Relaxed structures: Na2TlNbO4

Biaxial strain was applied to Na2TlNbO4 in the (110) plane. Positive strain is tensile. Indices refer to the conventional cell of the ordered crystal (I-42m). The atoms and the rest of the lattice relaxed, so that the only stress is the imposed one.

Na2TlNbO4 (I-42m), relaxed in HSE06 (VASP):
{"group": "I-42m", "cell": {"a": 5.875, "c": 7.86}, "sites": [["Na", "4d", 0, 0.5, 0.25], ["Nb", "2b", 0, 0, 0.5], ["O", "8i", 0.1825, 0.1825, 0.366], ["Tl", "2a", 0, 0, 0]]}

Na2TlNbO4 (I-42m), relaxed in LDA (SIESTA):
{"group": "I-42m", "cell": {"a": 5.833, "c": 7.304}, "sites": [["Na", "4d", 0, 0.5, 0.25], ["Nb", "2b", 0, 0, 0.5], ["O", "8i", 0.1848, 0.1848, 0.355], ["Tl", "2a", 0, 0, 0]]}

Na2TlNbO4 (I-42m), -1% biaxial strain in the (110) plane, relaxed in HSE06 (VASP):
{"group": "Fmm2", "cell": {"a": 8.218, "b": 8.392, "c": 7.803}, "sites": [["Na", "8b", 0.25, 0.25, 0.2479], ["Nb", "4a", 0, 0, 0.5003], ["O", "8c", 0, 0.1816, 0.3669], ["O", "8d", 0.1835, 0, 0.6366], ["Tl", "4a", 0, 0, 0.9967]]}

Na2TlNbO4 (I-42m), -1% biaxial strain in the (110) plane, relaxed in PBEsol (GPAW):
{"group": "Fmm2", "cell": {"a": 8.231, "b": 8.414, "c": 7.46}, "sites": [["Na", "8b", 0.25, 0.25, 0.2532], ["Nb", "4a", 0, 0, 0.4997], ["O", "8c", 0, 0.1818, 0.6381], ["O", "8d", 0.1833, 0, 0.3574], ["Tl", "4a", 0, 0, 0.003]]}

Na2TlNbO4 (I-42m), -1% biaxial strain in the (110) plane, relaxed in r2SCAN (VASP):
{"group": "Fmm2", "cell": {"a": 8.235, "b": 8.408, "c": 7.529}, "sites": [["Na", "8b", 0.25, 0.25, 0.2518], ["Nb", "4a", 0, 0, 0.5001], ["O", "8c", 0, 0.1824, 0.6393], ["O", "8d", 0.1841, 0, 0.3576], ["Tl", "4a", 0, 0, 0.0024]]}

Na2TlNbO4 (I-42m), -1% biaxial strain in the (110) plane, relaxed in LDA (SIESTA):
{"group": "Fmm2", "cell": {"a": 8.167, "b": 8.349, "c": 7.229}, "sites": [["Na", "8b", 0.25, 0.25, 0.246], ["Nb", "4a", 0, 0, 0.5002], ["O", "8c", 0, 0.184, 0.3562], ["O", "8d", 0.1852, 0, 0.6489], ["Tl", "4a", 0, 0, 0.9977]]}

Na2TlNbO4 (I-42m), +1% biaxial strain in the (110) plane, relaxed in HSE06 (VASP):
{"group": "Fmm2", "cell": {"a": 8.212, "b": 8.384, "c": 7.961}, "sites": [["Na", "8b", 0.25, 0.25, 0.2517], ["Nb", "4a", 0, 0, 0.4996], ["O", "8c", 0, 0.1817, 0.6308], ["O", "8d", 0.1838, 0, 0.366], ["Tl", "4a", 0, 0, 0.0032]]}

Na2TlNbO4 (I-42m), +1% biaxial strain in the (110) plane, relaxed in PBEsol (GPAW):
{"group": "Fmm2", "cell": {"a": 8.215, "b": 8.397, "c": 7.611}, "sites": [["Na", "8b", 0.25, 0.25, 0.2472], ["Nb", "4a", 0, 0, 0.5004], ["O", "8c", 0, 0.1822, 0.3646], ["O", "8d", 0.1838, 0, 0.6399], ["Tl", "4a", 0, 0, 0.9961]]}

Na2TlNbO4 (I-42m), +1% biaxial strain in the (110) plane, relaxed in r2SCAN (VASP):
{"group": "Fmm2", "cell": {"a": 8.223, "b": 8.402, "c": 7.681}, "sites": [["Na", "8b", 0.25, 0.25, 0.2521], ["Nb", "4a", 0, 0, 0.4998], ["O", "8c", 0, 0.1826, 0.6365], ["O", "8d", 0.1843, 0, 0.3598], ["Tl", "4a", 0, 0, 0.0034]]}

Na2TlNbO4 (I-42m), +1% biaxial strain in the (110) plane, relaxed in LDA (SIESTA):
{"group": "Fmm2", "cell": {"a": 8.151, "b": 8.332, "c": 7.375}, "sites": [["Na", "8b", 0.25, 0.25, 0.2535], ["Nb", "4a", 0, 0, 0.4997], ["O", "8c", 0, 0.1843, 0.6412], ["O", "8d", 0.1855, 0, 0.3538], ["Tl", "4a", 0, 0, 0.0033]]}

Na2TlNbO4 (I-42m), +2% biaxial strain in the (110) plane, relaxed in HSE06 (VASP):
{"group": "Fmm2", "cell": {"a": 8.122, "b": 8.467, "c": 8.04}, "sites": [["Na", "8b", 0.25, 0.25, 0.253], ["Nb", "4a", 0, 0, 0.4994], ["O", "8c", 0, 0.1808, 0.6281], ["O", "8d", 0.185, 0, 0.3658], ["Tl", "4a", 0, 0, 0.0066]]}

Na2TlNbO4 (I-42m), +2% biaxial strain in the (110) plane, relaxed in PBEsol (GPAW):
{"group": "Fmm2", "cell": {"a": 8.116, "b": 8.48, "c": 7.686}, "sites": [["Na", "8b", 0.25, 0.25, 0.2552], ["Nb", "4a", 0, 0, 0.4991], ["O", "8c", 0, 0.1816, 0.6318], ["O", "8d", 0.185, 0, 0.3593], ["Tl", "4a", 0, 0, 0.0082]]}

Na2TlNbO4 (I-42m), +2% biaxial strain in the (110) plane, relaxed in r2SCAN (VASP):
{"group": "Fmm2", "cell": {"a": 8.134, "b": 8.485, "c": 7.757}, "sites": [["Na", "8b", 0.25, 0.25, 0.2461], ["Nb", "4a", 0, 0, 0.5004], ["O", "8c", 0, 0.1818, 0.3664], ["O", "8d", 0.1853, 0, 0.6405], ["Tl", "4a", 0, 0, 0.9936]]}

Na2TlNbO4 (I-42m), +2% biaxial strain in the (110) plane, relaxed in LDA (SIESTA):
{"group": "Fmm2", "cell": {"a": 8.051, "b": 8.414, "c": 7.448}, "sites": [["Na", "8b", 0.25, 0.25, 0.2567], ["Nb", "4a", 0, 0, 0.4994], ["O", "8c", 0, 0.184, 0.6373], ["O", "8d", 0.1865, 0, 0.3528], ["Tl", "4a", 0, 0, 0.007]]}

Na2TlNbO4 (I-42m), +2% biaxial strain in the (110) plane, other dimensions held, relaxed in HSE06 (VASP):
{"group": "Fmm2", "cell": {"a": 8.301, "b": 8.467, "c": 8.04}, "sites": [["Na", "8b", 0.25, 0.25, 0.2513], ["Nb", "4a", 0, 0, 0.4998], ["O", "8c", 0, 0.1801, 0.6301], ["O", "8d", 0.1822, 0, 0.3675], ["Tl", "4a", 0, 0, 0.0024]]}

Na2TlNbO4 (I-42m), +2% biaxial strain in the (110) plane, other dimensions held, relaxed in PBEsol (GPAW):
{"group": "Fmm2", "cell": {"a": 8.314, "b": 8.48, "c": 7.686}, "sites": [["Na", "8b", 0.25, 0.25, 0.252], ["Nb", "4a", 0, 0, 0.4998], ["O", "8c", 0, 0.1803, 0.6351], ["O", "8d", 0.1822, 0, 0.3617], ["Tl", "4a", 0, 0, 0.0025]]}

Na2TlNbO4 (I-42m), +2% biaxial strain in the (110) plane, other dimensions held, relaxed in r2SCAN (VASP):
{"group": "Fmm2", "cell": {"a": 8.318, "b": 8.485, "c": 7.757}, "sites": [["Na", "8b", 0.25, 0.25, 0.2488], ["Nb", "4a", 0, 0, 0.5], ["O", "8c", 0, 0.1808, 0.3639], ["O", "8d", 0.1827, 0, 0.6384], ["Tl", "4a", 0, 0, 0.9978]]}

Na2TlNbO4 (I-42m), +2% biaxial strain in the (110) plane, other dimensions held, relaxed in LDA (SIESTA):
{"group": "Fmm2", "cell": {"a": 8.249, "b": 8.414, "c": 7.448}, "sites": [["Na", "8b", 0.25, 0.25, 0.2526], ["Nb", "4a", 0, 0, 0.4998], ["O", "8c", 0, 0.1824, 0.6408], ["O", "8d", 0.1839, 0, 0.3554], ["Tl", "4a", 0, 0, 0.0024]]}
